Relaxed structures: Sb4S3Te3

One point defect at a time was put into Sb4S3Te3: S-on-Sb antisite (next to 2 S and 4 Te); Te vacancy (site 3 of 3). The perfect cell has 40 atoms. Its lattice was held, and the atoms relaxed.

Sb4S3Te3 (P1), relaxed in PBE+D3(BJ):
40
Lattice="0.8521 8.16 -6.99 0.8521 -8.16 -6.99 -8.8658 -2.04 -6.9306" pbc="T T T"
Sb -5.631 -2.043 -16.081
Sb -5.631 2.037 -16.081
Te -4.079 -4.077 -14.627
Te -4.079 0.003 -14.627
Te 1.659 -0.005 -14.001
S -1.849 -2.034 -13.213
S -1.849 2.046 -13.213
Sb -6.207 -8.141 -12.472
Sb -6.207 -4.061 -12.472
Sb -6.207 0.019 -12.472
Sb -6.207 4.099 -12.472
Sb -0.611 -4.092 -11.901
Sb -0.611 -0.012 -11.901
S -4.942 -6.129 -11.189
S -4.942 -2.049 -11.189
S -4.942 2.031 -11.189
S -4.942 6.111 -11.189
Te 1.18 -2.04 -10.465
Te 1.18 2.04 -10.465
S -2.315 -8.175 -9.723
S -2.315 -4.095 -9.723
S -2.315 -0.015 -9.723
S -2.315 4.065 -9.723
Sb -6.483 -2.043 -9.091
Sb -6.483 2.037 -9.091
Sb -1.164 -6.103 -8.413
Sb -1.164 -2.023 -8.413
Sb -1.164 2.057 -8.413
Sb -1.164 6.137 -8.413
Te -4.931 -4.077 -7.637
Te -4.931 0.003 -7.637
Te 0.807 -4.085 -7.011
Te 0.807 -0.005 -7.011
Te 0.807 4.075 -7.011
S -2.701 -2.034 -6.223
S -2.701 2.046 -6.223
Sb -1.463 -4.092 -4.912
Sb -1.463 -0.012 -4.912
Te 0.328 -2.04 -3.475
Te 0.328 2.04 -3.475

A neutral S-on-Sb antisite (next to 2 S and 4 Te) in Sb4S3Te3 (P1), 40-atom cell, relaxed in PBE+D3(BJ):
40
Lattice="0.8521 8.16 -6.99 0.8521 -8.16 -6.99 -8.8658 -2.04 -6.9306" pbc="T T T"
Sb -5.584 2.09 -16.157
Sb -5.581 -2.065 -16.141
Te -4.112 0.007 -14.655
Te -4.034 -4.089 -14.62
Te 1.448 -0.102 -14.006
Te -7.718 -6.253 -13.82
S -1.913 -2.016 -13.233
S -1.92 1.963 -13.195
S -6.123 -8.021 -13.121
Sb -6.311 -0.015 -12.552
Sb -6.045 -4.122 -12.369
Sb -6.123 4.134 -12.368
Sb -0.673 -0.037 -11.972
Sb -0.616 -4.11 -11.939
S -4.949 2.067 -11.242
S -4.945 -1.905 -11.126
S -4.906 5.955 -11.14
S -4.788 -5.811 -11.012
Te 1.23 2 -10.557
Te 1.155 -2.059 -10.386
S -2.255 3.861 -9.909
S -2.344 -7.979 -9.686
S -2.398 -4.043 -9.64
S -2.447 -0.267 -9.402
Sb -6.496 2.119 -9.192
Sb -6.456 -2.023 -9.119
Sb -0.958 2.011 -8.49
Sb -1.196 -6.098 -8.398
Sb -1.188 6.238 -8.401
Sb -1.278 -2.149 -8.294
Te -4.954 -4.043 -7.576
Te -4.951 0.049 -7.61
Te 0.684 4.107 -7.056
Te 0.813 -0.041 -6.986
S -2.698 2.049 -6.177
S -2.804 -2.032 -6.122
Sb -1.465 0.057 -4.979
Sb -1.507 -4.15 -4.83
Te 0.318 -2.018 -3.47
Te 0.306 2.06 -3.461

A neutral Te vacancy (site 3 of 3) in Sb4S3Te3 (P1), 40-atom cell, relaxed in PBE+D3(BJ):
39
Lattice="0.8521 8.16 -6.99 0.8521 -8.16 -6.99 -8.8658 -2.04 -6.9306" pbc="T T T"
Sb -5.685 -1.654 -16.34
Sb -5.608 1.76 -16.271
Te -4.189 -3.949 -14.692
Te -4.047 -0.014 -14.615
Te 1.657 0.049 -13.953
S -2.001 2.033 -13.238
S -1.744 -1.672 -12.952
Sb -6.193 -3.907 -12.576
Sb -6.232 3.917 -12.561
Sb -6.17 -0.008 -12.447
Sb -6.075 -8.168 -12.099
Sb -0.497 -3.96 -11.919
Sb -0.726 0.212 -11.71
Sb -0.734 3.872 -11.743
S -4.986 -2.024 -11.213
S -4.979 2.01 -11.212
S -4.81 6.182 -11.15
S -4.772 -6.216 -11.148
Te 1.136 -2.007 -10.422
S -2.466 0.067 -9.824
S -2.473 4.005 -9.814
S -2.243 -8.15 -9.7
S -2.266 -4.099 -9.702
Sb -6.608 -2.046 -9.002
Sb -6.498 2.051 -8.993
Sb -1.28 2.034 -8.701
Sb -1.152 -6.122 -8.405
Sb -1.004 6.345 -8.356
Sb -1.051 -2.285 -8.303
Te -5.075 -4.146 -7.718
Te -4.986 -0.058 -7.606
Te 0.798 -4.141 -6.967
Te 0.847 -0.01 -7.041
Te 0.847 4.071 -7.036
S -2.532 2.029 -6.596
S -2.621 -2.418 -6.017
Sb -1.342 -0.069 -4.962
Te 0.263 -2.09 -3.472
Te 0.254 2.052 -3.525
